Relaxed structures: WIr

Superlattices of WIr and WCo were built with (010) interfaces. Each has n planes of Ir and then n of Co, and n was varied. Each stands free: its atoms and lattice relaxed, so the two kinds of layer share one in-plane lattice. The two pure crystals are given unstrained, in the same structure.

W2CoIr (Pmma), 1 + 1 superlattice, relaxed in PBEsol (GPAW):
{"group": "Pmma", "cell": {"a": 4.378, "b": 5.373, "c": 4.698}, "sites": [["Co", "2e", 0.25, 0, 0.3324], ["Ir", "2f", 0.25, 0.5, 0.322], ["W", "4k", 0.25, 0.2432, 0.8221]]}

W2CoIr (Pmma), 2 + 2 superlattice, relaxed in r2SCAN (VASP):
{"group": "Pmma", "cell": {"a": 4.394, "b": 10.79, "c": 4.726}, "sites": [["Co", "4k", 0.25, 0.1195, 0.3307], ["Ir", "4k", 0.25, 0.3691, 0.3222], ["W", "2e", 0.25, 0, 0.8168], ["W", "2f", 0.25, 0.5, 0.8265], ["W", "4k", 0.25, 0.2415, 0.8218]]}

W2CoIr (Pmma), 2 + 2 superlattice, relaxed in PBEsol (GPAW):
{"group": "Pmma", "cell": {"a": 4.371, "b": 10.754, "c": 4.701}, "sites": [["Co", "4k", 0.25, 0.1199, 0.3301], ["Ir", "4k", 0.25, 0.3695, 0.3229], ["W", "2e", 0.25, 0, 0.8174], ["W", "2f", 0.25, 0.5, 0.8266], ["W", "4k", 0.25, 0.2419, 0.8221]]}

WCo (Pmma), relaxed in r2SCAN (VASP):
{"group": "Pmma", "cell": {"a": 4.271, "b": 2.643, "c": 4.553}, "sites": [["Co", "2f", 0.25, 0.5, 0.3274], ["W", "2e", 0.25, 0, 0.8129]]}
